Relaxed structures: Rb2K4SbBi

The amount of Sr in Rb2K4SbBi was varied, by putting it in place of one Rb atom (next to 3 Bi and 6 K) in cells of 32 and 16 atoms. In each cell the atoms and the lattice relaxed.

Rb2K4SbBi (P-6m2), relaxed in BEEF-vdW (VASP):
{"group": "P-6m2", "cell": {"a": 6.458, "c": 11.053}, "sites": [["Bi", "1c", "1/3", "2/3", 0], ["K", "2g", 0, 0, 0.1742], ["K", "2h", "1/3", "2/3", 0.3314], ["Rb", "1e", "2/3", "1/3", 0], ["Rb", "1f", "2/3", "1/3", 0.5], ["Sb", "1b", 0, 0, 0.5]]}

Rb2K4SbBi (P-6m2), relaxed in HSE06 (VASP):
{"group": "P-6m2", "cell": {"a": 6.333, "c": 10.841}, "sites": [["Bi", "1c", "1/3", "2/3", 0], ["K", "2g", 0, 0, 0.1723], ["K", "2h", "1/3", "2/3", 0.3321], ["Rb", "1e", "2/3", "1/3", 0], ["Rb", "1f", "2/3", "1/3", 0.5], ["Sb", "1b", 0, 0, 0.5]]}

Rb2K4SbBi (P-6m2), relaxed in LDA (SIESTA):
{"group": "P-6m2", "cell": {"a": 6.105, "c": 10.404}, "sites": [["Bi", "1c", "1/3", "2/3", 0], ["K", "2g", 0, 0, 0.1703], ["K", "2h", "1/3", "2/3", 0.3339], ["Rb", "1e", "2/3", "1/3", 0], ["Rb", "1f", "2/3", "1/3", 0.5], ["Sb", "1b", 0, 0, 0.5]]}

Sr substituting for Rb (next to 3 Bi and 6 K) in Rb2K4SbBi (P-6m2), 12.5% Sr, spin-polarized, relaxed in r2SCAN (VASP):
{"group": "Fmm2", "cell": {"a": 12.546, "b": 21.837, "c": 21.721}, "sites": [["Bi", "4a", 0, 0, 0.3331], ["Bi", "4a", 0, 0, 0.8435], ["Bi", "8d", 0.2345, 0, 0.0785], ["K", "8c", 0, 0.0876, 0.1677], ["K", "8c", 0, 0.0892, 0.6668], ["K", "8c", 0, 0.167, 0.8389], ["K", "8c", 0, 0.1675, 0.3343], ["K", "16e", 0.2427, 0.1671, 0.08], ["K", "16e", 0.2488, 0.087, 0.416], ["Rb", "4a", 0, 0, 0.5013], ["Rb", "8b", 0.25, 0.25, 0.2497], ["Rb", "8c", 0, 0.2452, 0.0003], ["Rb", "8d", 0.248, 0, 0.7494], ["Sb", "8b", 0.25, 0.25, 0.4162], ["Sb", "8c", 0, 0.2482, 0.6671], ["Sr", "4a", 0, 0, 0.0001]]}

Sr substituting for Rb (next to 3 Bi and 6 K) in Rb2K4SbBi (P-6m2), 12.5% Sr, spin-polarized, relaxed in PBEsol (GPAW):
{"group": "Fmm2", "cell": {"a": 12.403, "b": 21.609, "c": 21.464}, "sites": [["Bi", "4a", 0, 0, 0.3332], ["Bi", "4a", 0, 0, 0.8436], ["Bi", "8d", 0.234, 0, 0.0783], ["K", "8c", 0, 0.0878, 0.1681], ["K", "8c", 0, 0.09, 0.667], ["K", "8c", 0, 0.1667, 0.8385], ["K", "8c", 0, 0.1671, 0.3341], ["K", "16e", 0.2433, 0.1667, 0.0804], ["K", "16e", 0.2481, 0.0873, 0.4158], ["Rb", "4a", 0, 0, 0.5016], ["Rb", "8b", 0.25, 0.25, 0.2497], ["Rb", "8c", 0, 0.2467, 0.0003], ["Rb", "8d", 0.2479, 0, 0.7493], ["Sb", "8b", 0.25, 0.25, 0.4164], ["Sb", "8c", 0, 0.2488, 0.667], ["Sr", "4a", 0, 0, 0.9999]]}

Sr substituting for Rb (next to 3 Bi and 6 K) in Rb2K4SbBi (P-6m2), 12.5% Sr, spin-polarized, relaxed in BEEF-vdW (VASP):
{"group": "Fmm2", "cell": {"a": 12.804, "b": 22.303, "c": 22.17}, "sites": [["Bi", "4a", 0, 0, 0.3331], ["Bi", "4a", 0, 0, 0.8448], ["Bi", "8d", 0.2327, 0, 0.0779], ["K", "8c", 0, 0.0884, 0.1677], ["K", "8c", 0, 0.0909, 0.6668], ["K", "8c", 0, 0.1664, 0.8381], ["K", "8c", 0, 0.1664, 0.3344], ["K", "16e", 0.2438, 0.1662, 0.0804], ["K", "16e", 0.2493, 0.088, 0.416], ["Rb", "4a", 0, 0, 0.5014], ["Rb", "8b", 0.25, 0.25, 0.2497], ["Rb", "8c", 0, 0.2462, 0.0002], ["Rb", "8d", 0.2478, 0, 0.7494], ["Sb", "8b", 0.25, 0.25, 0.4163], ["Sb", "8c", 0, 0.2487, 0.6669], ["Sr", "4a", 0, 0, 0.0002]]}

Sr substituting for Rb (next to 3 Bi and 6 K) in Rb2K4SbBi (P-6m2), 12.5% Sr, spin-polarized, relaxed in HSE06 (VASP):
{"group": "Fmm2", "cell": {"a": 12.572, "b": 21.903, "c": 21.719}, "sites": [["Bi", "4a", 0, 0, 0.3325], ["Bi", "4a", 0, 0, 0.843], ["Bi", "8d", 0.2339, 0, 0.0777], ["K", "8c", 0, 0.088, 0.1675], ["K", "8c", 0, 0.0902, 0.6672], ["K", "8c", 0, 0.1669, 0.8388], ["K", "8c", 0, 0.1669, 0.3344], ["K", "16e", 0.2429, 0.1667, 0.08], ["K", "16e", 0.2492, 0.0874, 0.4159], ["Rb", "4a", 0, 0, 0.5008], ["Rb", "8b", 0.25, 0.25, 0.25], ["Rb", "8c", 0, 0.2462, 0.0007], ["Rb", "8d", 0.2485, 0, 0.7491], ["Sb", "8b", 0.25, 0.25, 0.4169], ["Sb", "8c", 0, 0.2483, 0.6678], ["Sr", "4a", 0, 0, 0.9996]]}

Sr substituting for Rb (next to 3 Bi and 6 K) in Rb2K4SbBi (P-6m2), 12.5% Sr, spin-polarized, relaxed in LDA (SIESTA) (doubtful):
{"group": "Fmm2", "cell": {"a": 12.138, "b": 20.999, "c": 21.024}, "sites": [["Bi", "4a", 0, 0, 0.1572], ["Bi", "4a", 0, 0, 0.6672], ["Bi", "8d", 0.2354, 0, 0.9215], ["K", "8c", 0, 0.0872, 0.8311], ["K", "8c", 0, 0.0882, 0.3332], ["K", "8c", 0, 0.1671, 0.1631], ["K", "8c", 0, 0.1678, 0.6655], ["K", "16e", 0.2464, 0.0866, 0.5845], ["K", "16e", 0.2467, 0.1672, 0.9191], ["Rb", "4a", 0, 0, 0.4985], ["Rb", "8b", 0.25, 0.25, 0.2501], ["Rb", "8c", 0, 0.2429, 0.9995], ["Rb", "8d", 0.2474, 0, 0.251], ["Sb", "8b", 0.25, 0.25, 0.0832], ["Sb", "8c", 0, 0.2487, 0.333], ["Sr", "4a", 0, 0, 0.0001]]}

Sr substituting for Rb (next to 3 Bi and 6 K) in Rb2K4SbBi (P-6m2), 25% Sr, spin-polarized, relaxed in r2SCAN (VASP):
16
Lattice="3.1019 5.3727 0 -6.2038 0 0 0 0 22.0182" pbc="T T T"
Sr 0 0 0
Bi 0 3.582 0
K -3.102 1.791 2.086
K 0 3.582 3.776
Rb 0 0 5.49
Sb -3.102 1.791 5.592
K 0 3.582 7.395
K -3.102 1.791 9.161
Rb 0 0 11.009
Bi 0 3.582 11.009
K -3.102 1.791 12.857
K 0 3.582 14.623
Sb -3.102 1.791 16.426
Rb 0 0 16.528
K 0 3.582 18.242
K -3.102 1.791 19.932

Sr substituting for Rb (next to 3 Bi and 6 K) in Rb2K4SbBi (P-6m2), 25% Sr, spin-polarized, relaxed in PBEsol (GPAW):
16
Lattice="3.0708 5.3187 0 -6.1415 0 0 0 0 21.8049" pbc="T T T"
Sr 0 0 0
Bi 0 3.546 0
K -3.071 1.773 2.073
K 0 3.546 3.735
Rb 0 0 5.473
Sb -3.071 1.773 5.528
K 0 3.546 7.336
K -3.071 1.773 9.062
Rb 0 0 10.902
Bi 0 3.546 10.902
K -3.071 1.773 12.743
K 0 3.546 14.469
Rb 0 0 16.332
Sb -3.071 1.773 16.277
K 0 3.546 18.069
K -3.071 1.773 19.732

Sr substituting for Rb (next to 3 Bi and 6 K) in Rb2K4SbBi (P-6m2), 25% Sr, spin-polarized, relaxed in BEEF-vdW (VASP):
16
Lattice="3.1692 5.4892 0 -6.3384 0 0 0 0 22.4895" pbc="T T T"
Sr 0 0 0
Bi 0 3.659 0
K -3.169 1.83 2.141
K 0 3.659 3.831
Rb 0 0 5.625
Sb -3.169 1.83 5.695
K 0 3.659 7.567
K -3.169 1.83 9.326
Rb 0 0 11.245
Bi 0 3.659 11.245
K -3.169 1.83 13.163
K 0 3.659 14.923
Sb -3.169 1.83 16.795
Rb 0 0 16.864
K 0 3.659 18.659
K -3.169 1.83 20.348

Sr substituting for Rb (next to 3 Bi and 6 K) in Rb2K4SbBi (P-6m2), 25% Sr, spin-polarized, relaxed in HSE06 (VASP):
16
Lattice="3.1077 5.3826 0 -6.2153 0 0 0 0 22.0888" pbc="T T T"
Sr 0 0 0
Bi 0 3.588 0
K -3.108 1.794 2.095
K 0 3.588 3.783
Rb 0 0 5.518
Sb -3.108 1.794 5.608
K 0 3.588 7.427
K -3.108 1.794 9.181
Rb 0 0 11.044
Bi 0 3.588 11.044
K -3.108 1.794 12.908
K 0 3.588 14.662
Sb -3.108 1.794 16.481
Rb 0 0 16.57
K 0 3.588 18.306
K -3.108 1.794 19.993

Sr substituting for Rb (next to 3 Bi and 6 K) in Rb2K4SbBi (P-6m2), 25% Sr, spin-polarized, relaxed in LDA (SIESTA) (doubtful):
16
Lattice="3.0122 5.2173 0 -6.0245 0 0 0 0 21.1005" pbc="T T T"
Sr 0 0 0
Bi 0 3.478 0
K -3.012 1.739 1.957
K 0 3.478 3.597
Rb 0 0 5.215
Sb -3.012 1.739 5.33
K 0 3.478 7.074
K -3.012 1.739 8.778
Rb 0 0 10.55
Bi 0 3.478 10.55
K -3.012 1.739 12.323
K 0 3.478 14.026
Sb -3.012 1.739 15.77
Rb 0 0 15.886
K 0 3.478 17.504
K -3.012 1.739 19.144
